Relaxed structures: Nb2TiVO8

Biaxial strain was applied to Nb2TiVO8 in the (001) plane. Positive strain is tensile. Indices refer to the conventional cell of the ordered crystal (Cm). The atoms and the rest of the lattice relaxed, so that the only stress is the imposed one.

Nb2TiVO8 (Cm), -0.8% biaxial strain in the (001) plane, spin-polarized, relaxed in PBEsol:
{"group": "Cm", "cell": {"a": 12.13, "b": 3.869, "c": 6.603, "beta": 106.53}, "sites": [["Nb", "2a", 0.2037, 0, 0.7883], ["Nb", "2a", 0.3935, 0.5, 0.7822], ["O", "2a", 0.0597, 0, 0.8632], ["O", "2a", 0.132, 0.5, 0.1993], ["O", "2a", 0.1424, 0, 0.5048], ["O", "2a", 0.2324, 0.5, 0.8561], ["O", "2a", 0.2622, 0, 0.1464], ["O", "2a", 0.3542, 0.5, 0.4939], ["O", "2a", 0.3813, 0, 0.8256], ["O", "2a", 0.4427, 0.5, 0.1363], ["Ti", "2a", 0.0999, 0, 0.2012], ["V", "2a", 0.2961, 0.5, 0.2029]]}

Nb2TiVO8 (Cm), -1.6% biaxial strain in the (001) plane, spin-polarized, relaxed in PBEsol:
{"group": "Cm", "cell": {"a": 12.033, "b": 3.838, "c": 6.639, "beta": 106.33}, "sites": [["Nb", "2a", 0.2029, 0, 0.7851], ["Nb", "2a", 0.393, 0.5, 0.7801], ["O", "2a", 0.0602, 0, 0.8658], ["O", "2a", 0.1317, 0.5, 0.2008], ["O", "2a", 0.1412, 0, 0.5039], ["O", "2a", 0.2321, 0.5, 0.8572], ["O", "2a", 0.2626, 0, 0.1461], ["O", "2a", 0.3551, 0.5, 0.4935], ["O", "2a", 0.3821, 0, 0.8275], ["O", "2a", 0.4421, 0.5, 0.1342], ["Ti", "2a", 0.0999, 0, 0.2015], ["V", "2a", 0.2971, 0.5, 0.2042]]}

Nb2TiVO8 (Cm), -2.4% biaxial strain in the (001) plane, spin-polarized, relaxed in PBEsol:
{"group": "Cm", "cell": {"a": 11.935, "b": 3.807, "c": 6.678, "beta": 106.12}, "sites": [["Nb", "2a", 0.1073, 0, 0.222], ["Nb", "2a", 0.2979, 0.5, 0.2182], ["O", "2a", 0.0586, 0, 0.8685], ["O", "2a", 0.1174, 0.5, 0.1705], ["O", "2a", 0.1439, 0, 0.5069], ["O", "2a", 0.237, 0.5, 0.8538], ["O", "2a", 0.2682, 0, 0.142], ["O", "2a", 0.36, 0.5, 0.497], ["O", "2a", 0.3686, 0, 0.7976], ["O", "2a", 0.4393, 0.5, 0.1314], ["Ti", "2a", 0.4, 0.5, 0.7981], ["V", "2a", 0.2018, 0, 0.7939]]}

Nb2TiVO8 (Cm), -2.4% biaxial strain in the (001) plane, other dimensions held, spin-polarized, relaxed in PBEsol:
{"group": "Cm", "cell": {"a": 11.935, "b": 3.807, "c": 6.559, "beta": 106.37}, "sites": [["Nb", "2a", 0.2042, 0, 0.7842], ["Nb", "2a", 0.3929, 0.5, 0.7817], ["O", "2a", 0.0608, 0, 0.8658], ["O", "2a", 0.13, 0.5, 0.1986], ["O", "2a", 0.1406, 0, 0.5014], ["O", "2a", 0.2308, 0.5, 0.8587], ["O", "2a", 0.2642, 0, 0.1477], ["O", "2a", 0.3543, 0.5, 0.4923], ["O", "2a", 0.3849, 0, 0.8316], ["O", "2a", 0.4414, 0.5, 0.1364], ["Ti", "2a", 0.0996, 0, 0.1985], ["V", "2a", 0.2964, 0.5, 0.2031]]}
